Relaxed structures: TaWSe4

In a sheet of TaWSe4, every Se atom was replaced by S or Te. Each began in the structure of TaWSe4, and the atoms and the in-plane lattice relaxed within its symmetry.

A sheet of TaWS4, held on the lattice of TaWSe4, relaxed in PBEsol (GPAW):
6
Lattice="5.8148 0 0 0 3.3528 0 0 0 16.4284" pbc="T T F"
S 2.452 0 6.717
S 5.297 1.676 6.691
Ta 0.461 0 8.214
W 3.403 1.676 8.214
S 2.452 0 9.712
S 5.297 1.676 9.737
